Relaxed structures: BaSrHfNbO6

The Sr and Ba atoms of BaSrHfNbO6 were arranged in different patterns on the sites that they share. All patterns used one cell of 20 atoms with 4 of these sites, and the atoms and the lattice relaxed.

BaSrHfNbO6 (I-4m2), relaxed in PBE (VASP):
{"group": "I-4m2", "cell": {"a": 5.837, "c": 8.26}, "sites": [["Ba", "2d", 0, 0.5, 0.75], ["Hf", "2a", 0, 0, 0], ["Nb", "2b", 0, 0, 0.5], ["O", "4e", 0, 0, 0.2529], ["O", "8g", 0.2471, 0.2471, 0.5], ["Sr", "2c", 0, 0.5, 0.25]]}
